Relaxed structures: Au3Cd

A uniaxial stress strained Au3Cd along [110]. Positive strain is tensile. The atoms and the rest of the lattice relaxed, so that the only stress is the imposed one.

Au3Cd (I4/mmm), relaxed in LDA (SIESTA):
{"group": "I4/mmm", "cell": {"a": 4.093, "c": 8.191}, "sites": [["Au", "2a", 0, 0, 0], ["Au", "4d", 0, 0.5, 0.25], ["Cd", "2b", 0, 0, 0.5]]}

Au3Cd (I4/mmm), -2% uniaxial strain along [110], relaxed in r2SCAN (VASP):
{"group": "Fmmm", "cell": {"a": 5.769, "b": 5.897, "c": 8.482}, "sites": [["Au", "4a", 0, 0, 0], ["Au", "8f", 0.25, 0.25, 0.25], ["Cd", "4b", 0, 0, 0.5]]}

Au3Cd (I4/mmm), -2% uniaxial strain along [110], relaxed in PBEsol (Quantum ESPRESSO):
{"group": "Fmmm", "cell": {"a": 5.708, "b": 5.813, "c": 8.409}, "sites": [["Au", "4a", 0, 0, 0], ["Au", "8f", 0.25, 0.25, 0.25], ["Cd", "4b", 0, 0, 0.5]]}

Au3Cd (I4/mmm), -2% uniaxial strain along [110], relaxed in BEEF-vdW (VASP):
{"group": "Fmmm", "cell": {"a": 5.89, "b": 6.012, "c": 8.656}, "sites": [["Au", "4a", 0, 0, 0], ["Au", "8f", 0.25, 0.25, 0.25], ["Cd", "4b", 0, 0, 0.5]]}

Au3Cd (I4/mmm), -2% uniaxial strain along [110], relaxed in LDA (SIESTA):
{"group": "Fmmm", "cell": {"a": 5.672, "b": 5.759, "c": 8.377}, "sites": [["Au", "4a", 0, 0, 0], ["Au", "8f", 0.25, 0.25, 0.25], ["Cd", "4b", 0, 0, 0.5]]}

Au3Cd (I4/mmm), -1% uniaxial strain along [110], relaxed in r2SCAN (VASP):
{"group": "Fmmm", "cell": {"a": 5.828, "b": 5.895, "c": 8.416}, "sites": [["Au", "4a", 0, 0, 0], ["Au", "8f", 0.25, 0.25, 0.25], ["Cd", "4b", 0, 0, 0.5]]}

Au3Cd (I4/mmm), -1% uniaxial strain along [110], relaxed in PBEsol (Quantum ESPRESSO):
{"group": "Fmmm", "cell": {"a": 5.766, "b": 5.83, "c": 8.312}, "sites": [["Au", "4a", 0, 0, 0], ["Au", "8f", 0.25, 0.25, 0.25], ["Cd", "4b", 0, 0, 0.5]]}

Au3Cd (I4/mmm), -1% uniaxial strain along [110], relaxed in BEEF-vdW (VASP):
{"group": "Fmmm", "cell": {"a": 5.95, "b": 6.013, "c": 8.589}, "sites": [["Au", "4a", 0, 0, 0], ["Au", "8f", 0.25, 0.25, 0.25], ["Cd", "4b", 0, 0, 0.5]]}

Au3Cd (I4/mmm), -1% uniaxial strain along [110], relaxed in LDA (SIESTA):
{"group": "Fmmm", "cell": {"a": 5.73, "b": 5.783, "c": 8.267}, "sites": [["Au", "4a", 0, 0, 0], ["Au", "8f", 0.25, 0.25, 0.25], ["Cd", "4b", 0, 0, 0.5]]}

Au3Cd (I4/mmm), +1% uniaxial strain along [110], relaxed in r2SCAN (VASP):
{"group": "Fmmm", "cell": {"a": 5.878, "b": 5.946, "c": 8.303}, "sites": [["Au", "4a", 0, 0, 0], ["Au", "8f", 0.25, 0.25, 0.25], ["Cd", "4b", 0, 0, 0.5]]}

Au3Cd (I4/mmm), +1% uniaxial strain along [110], relaxed in PBEsol (Quantum ESPRESSO):
{"group": "Fmmm", "cell": {"a": 5.817, "b": 5.883, "c": 8.198}, "sites": [["Au", "4a", 0, 0, 0], ["Au", "8f", 0.25, 0.25, 0.25], ["Cd", "4b", 0, 0, 0.5]]}

Au3Cd (I4/mmm), +1% uniaxial strain along [110], relaxed in BEEF-vdW (VASP):
{"group": "Fmmm", "cell": {"a": 6.001, "b": 6.071, "c": 8.473}, "sites": [["Au", "4a", 0, 0, 0], ["Au", "8f", 0.25, 0.25, 0.25], ["Cd", "4b", 0, 0, 0.5]]}

Au3Cd (I4/mmm), +1% uniaxial strain along [110], relaxed in LDA (SIESTA):
{"group": "Fmmm", "cell": {"a": 5.794, "b": 5.846, "c": 8.122}, "sites": [["Au", "4a", 0, 0, 0], ["Au", "8f", 0.25, 0.25, 0.25], ["Cd", "4b", 0, 0, 0.5]]}

Au3Cd (I4/mmm), +2% uniaxial strain along [110], relaxed in r2SCAN (VASP):
{"group": "Fmmm", "cell": {"a": 5.872, "b": 6.004, "c": 8.24}, "sites": [["Au", "4a", 0, 0, 0], ["Au", "8f", 0.25, 0.25, 0.25], ["Cd", "4b", 0, 0, 0.5]]}

Au3Cd (I4/mmm), +2% uniaxial strain along [110], relaxed in PBEsol (Quantum ESPRESSO):
{"group": "Fmmm", "cell": {"a": 5.814, "b": 5.941, "c": 8.132}, "sites": [["Au", "4a", 0, 0, 0], ["Au", "8f", 0.25, 0.25, 0.25], ["Cd", "4b", 0, 0, 0.5]]}

Au3Cd (I4/mmm), +2% uniaxial strain along [110], relaxed in BEEF-vdW (VASP):
{"group": "Fmmm", "cell": {"a": 5.995, "b": 6.131, "c": 8.413}, "sites": [["Au", "4a", 0, 0, 0], ["Au", "8f", 0.25, 0.25, 0.25], ["Cd", "4b", 0, 0, 0.5]]}

Au3Cd (I4/mmm), +2% uniaxial strain along [110], relaxed in LDA (SIESTA):
{"group": "Fmmm", "cell": {"a": 5.8, "b": 5.904, "c": 8.042}, "sites": [["Au", "4a", 0, 0, 0], ["Au", "8f", 0.25, 0.25, 0.25], ["Cd", "4b", 0, 0, 0.5]]}

Au3Cd (I4/mmm), +2% uniaxial strain along [110], other dimensions held, relaxed in r2SCAN (VASP):
{"group": "Fmmm", "cell": {"a": 5.887, "b": 6.004, "c": 8.359}, "sites": [["Au", "4a", 0, 0, 0], ["Au", "8f", 0.25, 0.25, 0.25], ["Cd", "4b", 0, 0, 0.5]]}

Au3Cd (I4/mmm), +2% uniaxial strain along [110], other dimensions held, relaxed in PBEsol (Quantum ESPRESSO):
{"group": "Fmmm", "cell": {"a": 5.824, "b": 5.941, "c": 8.253}, "sites": [["Au", "4a", 0, 0, 0], ["Au", "8f", 0.25, 0.25, 0.25], ["Cd", "4b", 0, 0, 0.5]]}

Au3Cd (I4/mmm), +2% uniaxial strain along [110], other dimensions held, relaxed in BEEF-vdW (VASP):
{"group": "Fmmm", "cell": {"a": 6.011, "b": 6.131, "c": 8.528}, "sites": [["Au", "4a", 0, 0, 0], ["Au", "8f", 0.25, 0.25, 0.25], ["Cd", "4b", 0, 0, 0.5]]}

Au3Cd (I4/mmm), +2% uniaxial strain along [110], other dimensions held, relaxed in LDA (SIESTA):
{"group": "Fmmm", "cell": {"a": 5.788, "b": 5.904, "c": 8.192}, "sites": [["Au", "4a", 0, 0, 0], ["Au", "8f", 0.25, 0.25, 0.25], ["Cd", "4b", 0, 0, 0.5]]}
